Relaxed structures: PdSe2

The amount of Pb in PdSe2 was varied, by putting it in place of one Pd atom in cells of 48, 24 and 12 atoms. In each cell the atoms and the lattice relaxed.

PdSe2 (Pa-3), relaxed in WC (Quantum ESPRESSO):
{"group": "Pa-3", "cell": {"a": 6.17}, "sites": [["Pd", "4b", 0, 0, 0.5], ["Se", "8c", 0.1143, 0.1143, 0.1143]]}

PdSe2 (Pa-3), relaxed in rSCAN (GPAW):
{"group": "Pa-3", "cell": {"a": 6.243}, "sites": [["Pd", "4b", 0, 0, 0.5], ["Se", "8c", 0.1106, 0.1106, 0.1106]]}

Pb substituting for Pd in PdSe2 (Pa-3), 6.25% Pb, relaxed in r2SCAN (our DFT code):
{"group": "R-3", "cell": {"a": 17.824, "c": 10.887}, "sites": [["Pb", "3a", 0, 0, 0], ["Pd", "9e", 0, 0.5, 0], ["Pd", "18f", 0.0012, 0.2552, 0.003], ["Pd", "18f", 0.0839, 0.1683, 0.6624], ["Se", "6c", 0, 0, 0.3905], ["Se", "18f", 0.001, 0.501, 0.6095], ["Se", "18f", 0.0108, 0.8643, 0.1448], ["Se", "18f", 0.0127, 0.3816, 0.1306], ["Se", "18f", 0.0387, 0.8258, 0.4658], ["Se", "18f", 0.0473, 0.2059, 0.2056]]}

Pb substituting for Pd in PdSe2 (Pa-3), 6.25% Pb, relaxed in PBEsol (our DFT code):
{"group": "R-3", "cell": {"a": 17.531, "c": 10.777}, "sites": [["Pb", "3a", 0, 0, 0], ["Pd", "9e", 0, 0.5, 0], ["Pd", "18f", 0.0009, 0.2562, 0.0041], ["Pd", "18f", 0.0839, 0.1683, 0.6637], ["Se", "6c", 0, 0, 0.3853], ["Se", "18f", 0.0012, 0.5003, 0.6143], ["Se", "18f", 0.0088, 0.8623, 0.1436], ["Se", "18f", 0.01, 0.3821, 0.1305], ["Se", "18f", 0.0408, 0.8294, 0.4635], ["Se", "18f", 0.0441, 0.2065, 0.206]]}

Pb substituting for Pd in PdSe2 (Pa-3), 6.25% Pb, relaxed in GAM (VASP):
{"group": "R-3", "cell": {"a": 18.478, "c": 11.325}, "sites": [["Pb", "3a", 0, 0, 0], ["Pd", "9e", 0, 0.5, 0], ["Pd", "18f", 0.002, 0.2548, 0.0018], ["Pd", "18f", 0.0842, 0.1689, 0.6609], ["Se", "6c", 0, 0, 0.3978], ["Se", "18f", 0.0013, 0.5018, 0.6026], ["Se", "18f", 0.013, 0.8663, 0.1474], ["Se", "18f", 0.0173, 0.3819, 0.1286], ["Se", "18f", 0.0357, 0.8209, 0.4717], ["Se", "18f", 0.0538, 0.2061, 0.2058]]}

Pb substituting for Pd in PdSe2 (Pa-3), 6.25% Pb, relaxed in HSE06 (our DFT code):
{"group": "R-3", "cell": {"a": 17.805, "c": 10.824}, "sites": [["Pb", "3a", 0, 0, 0], ["Pd", "9e", 0, 0.5, 0], ["Pd", "18f", 0.0028, 0.2564, 0.0029], ["Pd", "18f", 0.084, 0.1712, 0.6637], ["Se", "6c", 0, 0, 0.3913], ["Se", "18f", 0.0008, 0.5024, 0.6089], ["Se", "18f", 0.0099, 0.8625, 0.1448], ["Se", "18f", 0.0144, 0.378, 0.1323], ["Se", "18f", 0.0433, 0.8271, 0.4687], ["Se", "18f", 0.0523, 0.2088, 0.2061]]}

Pb substituting for Pd in PdSe2 (Pa-3), 12.5% Pb, relaxed in r2SCAN (our DFT code):
{"group": "R-3", "cell": {"a": 9.026, "c": 21.848}, "sites": [["Pb", "3a", 0, 0, 0], ["Pd", "3b", 0, 0, 0.5], ["Pd", "9d", 0, 0.5, 0.5], ["Pd", "9e", 0, 0.5, 0], ["Se", "6c", 0, 0, 0.1936], ["Se", "6c", 0, 0, 0.3024], ["Se", "18f", 0.0198, 0.7301, 0.0721], ["Se", "18f", 0.0206, 0.7644, 0.5657]]}

Pb substituting for Pd in PdSe2 (Pa-3), 12.5% Pb, relaxed in PBEsol (our DFT code):
{"group": "R-3", "cell": {"a": 8.843, "c": 21.804}, "sites": [["Pb", "3a", 0, 0, 0], ["Pd", "3b", 0, 0, 0.5], ["Pd", "9d", 0, 0.5, 0.5], ["Pd", "9e", 0, 0.5, 0], ["Se", "6c", 0, 0, 0.1915], ["Se", "6c", 0, 0, 0.3054], ["Se", "18f", 0.0125, 0.2532, 0.5652], ["Se", "18f", 0.0162, 0.2875, 0.0725]]}

Pb substituting for Pd in PdSe2 (Pa-3), 12.5% Pb, relaxed in GAM (VASP):
{"group": "R-3", "cell": {"a": 9.348, "c": 22.709}, "sites": [["Pb", "3a", 0, 0, 0], ["Pd", "3b", 0, 0, 0.5], ["Pd", "9d", 0, 0.5, 0.5], ["Pd", "9e", 0, 0.5, 0], ["Se", "6c", 0, 0, 0.1972], ["Se", "6c", 0, 0, 0.2992], ["Se", "18f", 0.0251, 0.7335, 0.0725], ["Se", "18f", 0.0321, 0.7735, 0.566]]}

Pb substituting for Pd in PdSe2 (Pa-3), 12.5% Pb, relaxed in rSCAN (GPAW):
{"group": "R-3", "cell": {"a": 9.034, "c": 21.864}, "sites": [["Pb", "3a", 0, 0, 0], ["Pd", "3b", 0, 0, 0.5], ["Pd", "9d", 0, 0.5, 0.5], ["Pd", "9e", 0, 0.5, 0], ["Se", "6c", 0, 0, 0.1937], ["Se", "6c", 0, 0, 0.3023], ["Se", "18f", 0.0199, 0.7304, 0.072], ["Se", "18f", 0.0207, 0.7645, 0.5657]]}

Pb substituting for Pd in PdSe2 (Pa-3), 25% Pb, relaxed in r2SCAN (our DFT code):
{"group": "R-3", "cell": {"a": 9.201, "c": 11.029}, "sites": [["Pb", "3a", 0, 0, 0], ["Pd", "9e", 0, 0.5, 0], ["Se", "6c", 0, 0, 0.3928], ["Se", "18f", 0.0217, 0.7317, 0.8534]]}

Pb substituting for Pd in PdSe2 (Pa-3), 25% Pb, relaxed in PBEsol (our DFT code):
{"group": "R-3", "cell": {"a": 8.998, "c": 11.058}, "sites": [["Pb", "3a", 0, 0, 0], ["Pd", "9e", 0, 0.5, 0], ["Se", "6c", 0, 0, 0.3886], ["Se", "18f", 0.0169, 0.287, 0.8537]]}

Pb substituting for Pd in PdSe2 (Pa-3), 25% Pb, relaxed in GAM (VASP):
{"group": "R-3", "cell": {"a": 9.483, "c": 11.55}, "sites": [["Pb", "3a", 0, 0, 0], ["Pd", "9e", 0, 0.5, 0], ["Se", "6c", 0, 0, 0.4], ["Se", "18f", 0.0288, 0.74, 0.8528]]}

Pb substituting for Pd in PdSe2 (Pa-3), 25% Pb, relaxed in WC (Quantum ESPRESSO):
{"group": "R-3", "cell": {"a": 9.013, "c": 11.086}, "sites": [["Pb", "3a", 0, 0, 0], ["Pd", "9e", 0, 0.5, 0], ["Se", "6c", 0, 0, 0.3887], ["Se", "18f", 0.0169, 0.2866, 0.8539]]}
